Relaxed structures: Mg2Cd3S5

In Mg2Cd3S5, one Cd atom in 9 (site 2 of 2) was replaced by Al or In. All runs used one cell of 30 atoms, in which the atoms and the lattice relaxed.

Mg2Cd3S5 (R-3m), relaxed in r2SCAN (our DFT code):
{"group": "R-3m", "cell": {"a": 3.789, "c": 46.476}, "sites": [["Cd", "3a", 0, 0, 0], ["Cd", "6c", 0, 0, 0.201], ["Mg", "6c", 0, 0, 0.3995], ["S", "3b", 0, 0, 0.5], ["S", "6c", 0, 0, 0.0976], ["S", "6c", 0, 0, 0.2986]]}

Mg2Cd3S5 (R-3m), relaxed in PBEsol (our DFT code):
{"group": "R-3m", "cell": {"a": 3.763, "c": 46.028}, "sites": [["Cd", "3a", 0, 0, 0], ["Cd", "6c", 0, 0, 0.2009], ["Mg", "6c", 0, 0, 0.3995], ["S", "3b", 0, 0, 0.5], ["S", "6c", 0, 0, 0.0979], ["S", "6c", 0, 0, 0.2988]]}

Mg2Cd3S5 (R-3m), relaxed in SG4 (VASP):
{"group": "R-3m", "cell": {"a": 3.755, "c": 45.981}, "sites": [["Cd", "3a", 0, 0, 0], ["Cd", "6c", 0, 0, 0.2011], ["Mg", "6c", 0, 0, 0.3995], ["S", "3b", 0, 0, 0.5], ["S", "6c", 0, 0, 0.0976], ["S", "6c", 0, 0, 0.2987]]}

Mg2Cd3S5 (R-3m), relaxed in r2SCAN+SOC (our DFT code):
{"group": "R-3m", "cell": {"a": 3.789, "c": 46.47}, "sites": [["Cd", "3a", 0, 0, 0], ["Cd", "6c", 0, 0, 0.201], ["Mg", "6c", 0, 0, 0.3995], ["S", "3b", 0, 0, 0.5], ["S", "6c", 0, 0, 0.0976], ["S", "6c", 0, 0, 0.2986]]}

Mg2Cd3S5 (R-3m), relaxed in HSE06 (our DFT code):
{"group": "R-3m", "cell": {"a": 3.787, "c": 46.432}, "sites": [["Cd", "3b", 0, 0, 0.5], ["Cd", "6c", 0, 0, 0.2989], ["Mg", "6c", 0, 0, 0.1005], ["S", "3a", 0, 0, 0], ["S", "6c", 0, 0, 0.2014], ["S", "6c", 0, 0, 0.4025]]}

Al substituting for Cd (site 2 of 2) in Mg2Cd3S5 (R-3m), 1 in 9, relaxed in r2SCAN (our DFT code):
30
Lattice="0.0074 6.5474 0.0081 5.6812 3.2801 0.0161 -1.9266 -1.1123 -15.4025" pbc="T T T"
Cd -1.915 -1.106 -15.396
S -0.028 -0.016 -13.793
S 1.859 3.274 -13.785
S 3.772 6.52 -13.777
Mg 1.867 1.078 -12.332
Mg -0.029 4.35 -12.326
Mg 3.76 4.347 -12.318
S 3.752 2.166 -10.904
S -0.025 2.163 -10.828
S 1.868 5.444 -10.82
Cd -0.047 -0.027 -9.281
Cd 1.885 3.254 -9.262
Cd 3.768 6.553 -9.254
S 2.025 1.169 -7.551
S 3.778 4.211 -7.564
S -0.139 4.434 -7.572
Cd -0.01 2.177 -6.122
Al 3.777 2.181 -6.102
Cd 1.887 5.45 -6.114
S -0.159 -0.092 -4.632
S 2.037 3.189 -4.611
S 3.788 6.716 -4.603
Mg -0.028 4.38 -3.051
Mg 1.929 1.114 -3.042
Mg 3.786 4.333 -3.043
S -0.003 2.177 -1.698
S 1.892 5.456 -1.69
S 3.788 2.187 -1.572
Cd 1.889 3.283 0.006
Cd 3.794 6.542 0.014

Al substituting for Cd (site 2 of 2) in Mg2Cd3S5 (R-3m), 1 in 9, relaxed in PBEsol (our DFT code):
30
Lattice="0.005 6.5036 0.0055 5.6397 3.2561 0.011 -1.9024 -1.0983 -15.2604" pbc="T T T"
Cd -1.895 -1.094 -15.253
S -0.02 -0.012 -13.675
S 1.853 3.256 -13.669
S 3.751 6.48 -13.664
Mg 1.86 1.074 -12.225
Mg -0.02 4.324 -12.217
Mg 3.74 4.324 -12.211
S 3.733 2.155 -10.796
S -0.017 2.153 -10.714
S 1.861 5.412 -10.708
Cd -0.038 -0.022 -9.194
Cd 1.88 3.233 -9.183
Cd 3.745 6.515 -9.177
S 2.007 1.158 -7.494
S 3.753 4.188 -7.505
S -0.132 4.404 -7.51
Cd -0.007 2.165 -6.069
Al 3.754 2.167 -6.056
Cd 1.876 5.415 -6.063
S -0.144 -0.083 -4.593
S 2.017 3.173 -4.579
S 3.762 6.664 -4.573
Mg 1.901 1.098 -3.021
Mg -0.017 4.346 -3.024
Mg 3.76 4.316 -3.019
S -0.001 2.165 -1.664
S 1.879 5.421 -1.659
S 3.762 2.172 -1.555
Cd 1.876 3.257 0.002
Cd 3.764 6.499 0.008

Al substituting for Cd (site 2 of 2) in Mg2Cd3S5 (R-3m), 1 in 9, relaxed in SG4 (VASP):
30
Lattice="0.0048 6.4899 0.0056 5.6276 3.2491 0.0111 -1.8986 -1.0962 -15.2359" pbc="T T T"
Cd -1.891 -1.092 -15.23
S -0.02 -0.011 -13.645
S 1.848 3.249 -13.64
S 3.742 6.466 -13.634
Mg 1.857 1.072 -12.206
Mg -0.023 4.316 -12.197
Mg 3.731 4.312 -12.192
S 3.724 2.15 -10.782
S -0.018 2.149 -10.709
S 1.857 5.4 -10.704
Cd -0.032 -0.019 -9.179
Cd 1.869 3.23 -9.167
Cd 3.737 6.493 -9.162
S 2.004 1.157 -7.478
S 3.745 4.178 -7.489
S -0.132 4.395 -7.495
Cd -0.007 2.16 -6.053
Al 3.746 2.163 -6.043
Cd 1.872 5.404 -6.048
S -0.145 -0.084 -4.58
S 2.014 3.165 -4.565
S 3.753 6.651 -4.56
Mg 1.895 1.094 -3.017
Mg -0.015 4.335 -3.022
Mg 3.752 4.31 -3.017
S -0.001 2.16 -1.67
S 1.875 5.409 -1.664
S 3.753 2.167 -1.564
Cd 1.871 3.251 0.001
Cd 3.756 6.485 0.006

Al substituting for Cd (site 2 of 2) in Mg2Cd3S5 (R-3m), 1 in 9, relaxed in r2SCAN+SOC (our DFT code):
30
Lattice="0.0055 6.5461 0.0062 5.6773 3.2778 0.0124 -1.9177 -1.1072 -15.4028" pbc="T T T"
Cd -1.907 -1.101 -15.396
S -0.022 -0.013 -13.796
S 1.863 3.276 -13.789
S 3.774 6.521 -13.783
Mg 1.872 1.081 -12.334
Mg 3.763 4.349 -12.321
Mg -0.024 4.352 -12.327
S 3.756 2.168 -10.908
S -0.02 2.166 -10.831
S 1.871 5.446 -10.825
Cd -0.04 -0.023 -9.279
Cd 1.889 3.255 -9.265
Cd 3.769 6.554 -9.259
S 2.025 1.169 -7.556
S 3.778 4.211 -7.566
S -0.136 4.435 -7.572
Cd -0.007 2.178 -6.124
Al 3.778 2.181 -6.106
Cd 1.888 5.451 -6.118
S -0.154 -0.089 -4.628
S 2.036 3.19 -4.612
S 3.786 6.715 -4.606
Mg -0.027 4.38 -3.053
Mg 1.926 1.112 -3.047
Mg 3.785 4.333 -3.047
S -0.001 2.178 -1.697
S 1.891 5.456 -1.691
S 3.786 2.186 -1.573
Cd 1.886 3.281 0.004
Cd 3.79 6.539 0.01

In substituting for Cd (site 2 of 2) in Mg2Cd3S5 (R-3m), 1 in 9, relaxed in r2SCAN (our DFT code):
30
Lattice="0 6.5757 0.0005 5.6948 3.2879 0.0009 -1.9002 -1.0971 -15.5136" pbc="T T T"
Cd -1.898 -1.096 -15.504
Cd -0.004 2.192 -15.503
Cd 1.896 5.476 -15.503
S -0.004 -0.002 -13.903
S 1.898 3.287 -13.902
S 3.795 6.576 -13.902
Mg 1.896 1.094 -12.435
Mg -0.001 4.382 -12.435
Mg 3.795 4.384 -12.434
S -0.002 2.191 -10.984
S 3.794 2.191 -10.971
S 1.897 5.479 -10.984
Cd 0 0 -9.375
Cd 1.896 3.288 -9.375
Cd 3.795 6.574 -9.374
S 1.879 1.085 -7.753
S 0.018 4.372 -7.754
S 3.795 4.405 -7.753
Cd -0.001 2.192 -6.157
In 3.796 2.191 -6.19
Cd 1.898 5.479 -6.157
S -0.005 -0.003 -4.537
S 1.903 3.285 -4.537
S 3.796 6.582 -4.536
Mg 1.904 1.099 -3.053
Mg -0.006 4.387 -3.053
Mg 3.796 4.376 -3.052
S 0 2.193 -1.619
S 3.796 2.192 -1.604
S 1.899 5.479 -1.618

In substituting for Cd (site 2 of 2) in Mg2Cd3S5 (R-3m), 1 in 9, relaxed in PBEsol (our DFT code):
30
Lattice="-0.0002 6.531 0.0007 5.6557 3.2653 0.0014 -1.8881 -1.0901 -15.367" pbc="T T T"
Cd -1.885 -1.088 -15.357
Cd -0.006 2.177 -15.355
Cd 1.883 5.437 -15.355
S -0.004 -0.002 -13.778
S 1.884 3.265 -13.778
S 3.769 6.53 -13.777
Mg 1.881 1.086 -12.317
Mg -0.001 4.352 -12.317
Mg 3.768 4.354 -12.316
S -0.002 2.175 -10.864
S 3.768 2.175 -10.858
S 1.883 5.441 -10.863
Cd -0.006 -0.004 -9.286
Cd 1.888 3.262 -9.286
Cd 3.768 6.535 -9.286
S 1.865 1.077 -7.68
S 0.017 4.342 -7.681
S 3.768 4.375 -7.68
Cd -0.002 2.177 -6.102
In 3.769 2.176 -6.136
Cd 1.884 5.441 -6.102
S -0.007 -0.004 -4.508
S 1.891 3.261 -4.506
S 3.77 6.538 -4.506
Mg 1.893 1.093 -3.022
Mg 3.77 4.344 -3.022
Mg -0.009 4.359 -3.022
S 0 2.178 -1.596
S 3.77 2.176 -1.577
S 1.886 5.442 -1.596

In substituting for Cd (site 2 of 2) in Mg2Cd3S5 (R-3m), 1 in 9, relaxed in SG4 (VASP):
30
Lattice="0 6.5171 0.0009 5.6439 3.2585 0.0018 -1.885 -1.0883 -15.35" pbc="T T T"
Cd -1.882 -1.087 -15.341
Cd -0.006 2.172 -15.339
Cd 1.878 5.426 -15.338
S -0.005 -0.003 -13.756
S 1.879 3.257 -13.755
S 3.76 6.516 -13.754
Mg 1.877 1.084 -12.305
Mg -0.002 4.342 -12.304
Mg 3.759 4.344 -12.303
S -0.003 2.17 -10.864
S 3.759 2.17 -10.858
S 1.878 5.429 -10.863
Cd -0.006 -0.003 -9.279
Cd 1.882 3.255 -9.278
Cd 3.76 6.519 -9.277
S 1.863 1.076 -7.669
S 0.015 4.333 -7.67
S 3.76 4.363 -7.669
Cd -0.002 2.172 -6.089
In 3.761 2.171 -6.125
Cd 1.88 5.429 -6.088
S -0.009 -0.005 -4.492
S 1.889 3.253 -4.49
S 3.762 6.526 -4.489
Mg 1.887 1.09 -3.019
Mg -0.007 4.349 -3.019
Mg 3.763 4.337 -3.018
S 0 2.173 -1.602
S 3.762 2.172 -1.583
S 1.882 5.43 -1.602

In substituting for Cd (site 2 of 2) in Mg2Cd3S5 (R-3m), 1 in 9, relaxed in r2SCAN+SOC (our DFT code):
30
Lattice="0.0001 6.5757 0.0002 5.6949 3.2879 0.0005 -1.8993 -1.0966 -15.5134" pbc="T T T"
Cd -1.897 -1.095 -15.504
Cd -0.003 2.193 -15.503
Cd 1.897 5.477 -15.503
S -0.003 -0.002 -13.903
S 1.899 3.287 -13.902
S 3.796 6.576 -13.902
Mg 1.896 1.095 -12.435
Mg 0 4.383 -12.435
Mg 3.796 4.384 -12.435
S -0.001 2.191 -10.984
S 3.796 2.191 -10.972
S 1.897 5.479 -10.984
Cd 0 0 -9.375
Cd 1.897 3.288 -9.375
Cd 3.796 6.575 -9.375
S 1.88 1.085 -7.753
S 0.018 4.373 -7.753
S 3.796 4.405 -7.753
Cd 0 2.192 -6.158
In 3.796 2.192 -6.19
Cd 1.898 5.479 -6.157
S -0.006 -0.003 -4.537
S 1.904 3.285 -4.538
S 3.796 6.582 -4.537
Mg 1.904 1.099 -3.053
Mg -0.006 4.387 -3.053
Mg 3.796 4.377 -3.053
S 0 2.193 -1.619
S 3.796 2.191 -1.605
S 1.899 5.479 -1.619
